Relaxed structures: BiVO4

In BiVO4, one Bi atom in 4 was replaced by Zn or Ag. All runs used one cell of 24 atoms, in which the atoms and the lattice relaxed.

BiVO4 (I41/a), relaxed in BEEF-vdW (VASP):
{"group": "I4_1/a", "origin": 2, "cell": {"a": 5.192, "c": 11.839}, "sites": [["Bi", "4a", 0, 0.25, 0.125], ["O", "16f", 0.1385, 0.0011, 0.703], ["V", "4b", 0, 0.25, 0.625]]}

BiVO4 (I41/a), relaxed in vdW-DF-C09 (SIESTA):
{"group": "I4_1/a", "origin": 2, "cell": {"a": 5.138, "c": 11.69}, "sites": [["Bi", "4a", 0, 0.25, 0.125], ["O", "16f", 0.139, 0.0014, 0.7045], ["V", "4b", 0, 0.25, 0.625]]}

Zn substituting for Bi in BiVO4 (I41/a), 1 in 4, relaxed in r2SCAN (our DFT code):
24
Lattice="-3.564 5.7173 0.0134 3.564 5.7173 -0.0134 -0.0042 0 -7.1213" pbc="T T T"
O 0.551 3.405 -6.582
O 1.3 6.191 -6.608
V -0.895 4.257 -6.228
Zn 2.669 4.627 -6.241
O 1.223 9.122 -5.887
O -3.09 6.191 -5.847
O -0.55 5.204 -4.812
O -1.318 7.999 -4.821
Bi 0.856 7.185 -4.538
V -2.693 7.104 -4.426
O -0.537 2.338 -4.077
O 2.319 5.155 -4.144
O -2.323 6.202 -2.991
O 0.514 9.081 -3.035
Bi -0.893 4.292 -2.667
V 2.671 4.31 -2.681
O 1.265 3.364 -2.313
O 0.538 6.202 -2.344
O -1.248 2.338 -1.257
O 3.024 5.155 -1.217
V 0.907 7.104 -0.908
Bi -2.641 7.185 -0.796
O -1.235 5.204 -0.522
O -0.467 7.999 -0.513

Zn substituting for Bi in BiVO4 (I41/a), 1 in 4, relaxed in PBEsol (our DFT code):
24
Lattice="-3.5503 5.6836 0.0126 3.5503 5.6836 -0.0126 -0.0058 0 -7.1147" pbc="T T T"
O 0.562 3.386 -6.573
O 1.298 6.144 -6.6
V -0.893 4.233 -6.222
Zn 2.658 4.559 -6.235
O 1.203 9.07 -5.884
O -3.083 6.144 -5.844
O -0.556 5.184 -4.809
O -1.312 7.964 -4.823
Bi 0.857 7.131 -4.533
V -2.683 7.061 -4.427
O -0.54 2.335 -4.08
O 2.304 5.135 -4.147
O -2.319 6.164 -2.984
O 0.508 9.024 -3.032
Bi -0.89 4.264 -2.665
V 2.661 4.295 -2.677
O 1.263 3.34 -2.31
O 0.54 6.164 -2.346
O -1.239 2.335 -1.25
O 3.018 5.135 -1.208
V 0.903 7.061 -0.903
Bi -2.637 7.131 -0.797
O -1.224 5.184 -0.521
O -0.467 7.964 -0.507

Zn substituting for Bi in BiVO4 (I41/a), 1 in 4, relaxed in BEEF-vdW (VASP):
24
Lattice="-3.64 5.8825 0.0147 3.64 5.8825 -0.0147 -0.0023 0 -7.2254" pbc="T T T"
O 0.518 3.477 -6.692
O 1.306 6.389 -6.697
V -0.912 4.37 -6.319
Zn 2.728 4.914 -6.333
O 1.298 9.36 -5.96
O -3.13 6.389 -5.94
O -0.541 5.321 -4.879
O -1.355 8.199 -4.866
Bi 0.867 7.408 -4.588
V -2.748 7.301 -4.478
O 2.377 5.307 -4.192
O -0.531 2.367 -4.11
O 0.518 9.369 -3.082
O -2.36 6.38 -3.037
Bi -0.911 4.424 -2.706
V 2.729 4.435 -2.721
O 0.538 6.38 -2.375
O 1.301 3.486 -2.344
O -1.291 2.367 -1.301
O 3.081 5.307 -1.249
V 0.926 7.301 -0.934
Bi -2.688 7.408 -0.823
O -1.28 5.321 -0.532
O -0.467 8.199 -0.546

Zn substituting for Bi in BiVO4 (I41/a), 1 in 4, relaxed in r2SCAN+D3(BJ) (our DFT code):
24
Lattice="-3.547 5.6696 0.0126 3.547 5.6696 -0.0126 -0.0058 0 -7.1067" pbc="T T T"
O 0.564 3.383 -6.563
O 1.298 6.131 -6.597
V -0.892 4.224 -6.215
Zn 2.655 4.508 -6.228
O 1.199 9.053 -5.88
O -3.082 6.131 -5.833
O -0.557 5.174 -4.804
O -1.306 7.952 -4.823
Bi 0.859 7.113 -4.531
V -2.677 7.051 -4.425
O -0.54 2.334 -4.082
O 2.301 5.116 -4.138
O -2.317 6.153 -2.986
O 0.513 8.997 -3.027
Bi -0.889 4.253 -2.662
V 2.658 4.276 -2.674
O 1.256 3.328 -2.309
O 0.539 6.153 -2.337
O -1.237 2.334 -1.242
O 3.015 5.116 -1.211
V 0.899 7.051 -0.898
Bi -2.637 7.113 -0.793
O -1.221 5.174 -0.519
O -0.472 7.952 -0.5

Zn substituting for Bi in BiVO4 (I41/a), 1 in 4, relaxed in vdW-DF-C09 (SIESTA):
24
Lattice="-3.5694 5.6896 0.0072 3.5694 5.6896 -0.0072 -0.0168 0 -7.166" pbc="T T T"
O 1.319 6.138 -6.679
O 0.574 3.416 -6.615
V -0.907 4.249 -6.268
Zn 2.662 4.324 -6.276
O -3.133 6.138 -5.858
O 1.181 9.106 -5.929
O -0.586 5.22 -4.862
O -1.318 8.026 -4.913
Bi 0.882 7.117 -4.571
V -2.689 7.095 -4.484
O 2.294 5.125 -4.165
O -0.541 2.369 -4.142
O 0.503 9.009 -3.05
O -2.34 6.195 -3.031
Bi -0.899 4.271 -2.685
V 2.671 4.285 -2.693
O 1.269 3.32 -2.328
O 0.543 6.195 -2.34
O -1.256 2.369 -1.229
O 3.048 5.125 -1.22
V 0.892 7.095 -0.887
Bi 0.89 1.428 -0.807
O -1.211 5.22 -0.509
O -0.479 8.026 -0.458

Ag substituting for Bi in BiVO4 (I41/a), 1 in 4, relaxed in r2SCAN (our DFT code):
24
Lattice="-3.3934 5.9289 0.1404 3.8447 6.2149 0.0884 0.0208 -0.1479 -7.0569" pbc="T T T"
O 0.364 3.366 -6.516
O 1.511 6.094 -6.488
Ag 3.114 4.997 -6.138
V -0.83 4.43 -6.049
O -2.785 6.668 -5.619
O 1.437 9.871 -5.585
O -0.322 5.337 -4.659
O -1.014 8.41 -4.48
V 0.947 1.605 -4.33
Bi 1.122 7.79 -4.286
O 2.702 5.43 -4.057
O -0.473 2.51 -3.911
O -2.13 6.479 -2.864
O 0.865 9.458 -2.79
Bi -0.675 4.64 -2.625
V -0.461 10.489 -2.448
O 0.752 6.551 -2.332
O 1.493 3.716 -2.205
O 2.534 8.276 -1.012
O -0.002 11.376 -0.994
V 1.196 7.318 -0.79
Bi -2.336 7.613 -0.605
O -1.113 5.563 -0.354
O -0.116 8.226 -0.222

Ag substituting for Bi in BiVO4 (I41/a), 1 in 4, relaxed in PBEsol (our DFT code):
24
Lattice="-3.4001 5.8012 0.1064 3.7823 6.0406 0.0834 -0.0081 -0.1198 -7.0975" pbc="T T T"
O 0.339 3.273 -6.505
O 1.494 6.105 -6.468
V -0.88 4.325 -6.084
Ag 3.022 4.878 -6.148
O -2.759 6.476 -5.67
O 1.322 9.593 -5.647
O -0.365 5.251 -4.694
O -1.073 8.253 -4.537
V 0.915 1.563 -4.36
Bi 1.05 7.452 -4.374
O 2.576 5.342 -4.085
O -0.558 2.438 -3.988
O -2.176 6.338 -2.885
O 0.774 9.319 -2.836
Bi -0.787 4.419 -2.651
V 2.831 4.494 -2.588
O 0.77 6.353 -2.336
O 1.433 3.567 -2.216
O -1.266 2.151 -1.217
O 3.276 5.376 -1.11
V 1.206 7.178 -0.846
Bi -2.355 7.392 -0.677
O -1.102 5.38 -0.397
O -0.132 8.061 -0.331

Ag substituting for Bi in BiVO4 (I41/a), 1 in 4, relaxed in BEEF-vdW (VASP):
24
Lattice="-3.4331 6.0801 0.116 3.9207 6.3911 0.0729 0.01 -0.1255 -7.2009" pbc="T T T"
O 0.345 3.473 -6.68
O 1.538 6.352 -6.603
Ag 3.164 5.177 -6.263
V -0.865 4.548 -6.222
O -2.806 6.871 -5.765
O 1.481 10.128 -5.748
O -0.354 5.454 -4.815
O -1.017 8.62 -4.58
V 0.977 1.641 -4.417
Bi 1.188 8.071 -4.368
O 2.729 5.616 -4.106
O -0.454 2.556 -3.988
O -2.136 6.661 -2.944
O 0.921 9.785 -2.882
Bi -0.661 4.813 -2.724
V -0.454 10.796 -2.525
O 0.781 6.742 -2.398
O 1.54 3.839 -2.248
O 3.42 5.643 -1.188
O 2.582 8.485 -1.073
V 1.239 7.505 -0.831
Bi -2.36 7.794 -0.65
O -1.145 5.671 -0.41
O -0.105 8.418 -0.289

Ag substituting for Bi in BiVO4 (I41/a), 1 in 4, relaxed in r2SCAN+D3(BJ) (our DFT code):
24
Lattice="-3.4027 5.8186 0.1208 3.7871 6.0601 0.0858 0.0041 -0.1309 -7.0773" pbc="T T T"
O 0.379 3.299 -6.495
O 1.481 6.044 -6.487
Ag 3.035 4.857 -6.155
V -0.849 4.337 -6.06
O -2.793 6.504 -5.643
O 1.357 9.624 -5.622
O -0.359 5.259 -4.666
O -1.061 8.264 -4.52
V 0.918 1.567 -4.348
Bi 1.054 7.52 -4.338
O 2.607 5.333 -4.067
O -0.531 2.458 -3.959
O -2.174 6.353 -2.879
O 0.795 9.293 -2.825
Bi -0.761 4.462 -2.635
V -0.544 10.29 -2.475
O 0.738 6.404 -2.326
O 1.438 3.588 -2.215
O 3.315 5.355 -1.134
O 2.505 8.187 -1.068
V 1.176 7.201 -0.819
Bi -2.36 7.437 -0.64
O -1.106 5.42 -0.366
O -0.146 8.095 -0.271

Ag substituting for Bi in BiVO4 (I41/a), 1 in 4, relaxed in vdW-DF-C09 (SIESTA):
24
Lattice="-3.4717 5.7702 0.0962 3.7381 5.9366 0.0685 -0.0034 -0.1021 -7.1977" pbc="T T T"
O 0.395 3.268 -6.562
O 1.453 6.045 -6.602
Ag 2.969 4.69 -6.277
V -0.886 4.281 -6.172
O -2.853 6.375 -5.752
O 1.285 9.413 -5.744
O -0.421 5.248 -4.786
O -1.19 8.248 -4.655
Bi 0.976 7.302 -4.486
V 0.896 1.542 -4.45
O -0.599 2.412 -4.086
O 2.502 5.315 -4.097
O -2.239 6.324 -2.945
O 0.672 9.217 -2.897
Bi -0.869 4.341 -2.664
V 2.788 4.437 -2.639
O 0.685 6.297 -2.333
O 1.381 3.502 -2.236
O -1.264 2.227 -1.244
O 3.255 5.362 -1.191
V 1.145 7.131 -0.865
Bi -2.454 7.303 -0.715
O -1.148 5.292 -0.413
O -0.187 8.032 -0.326
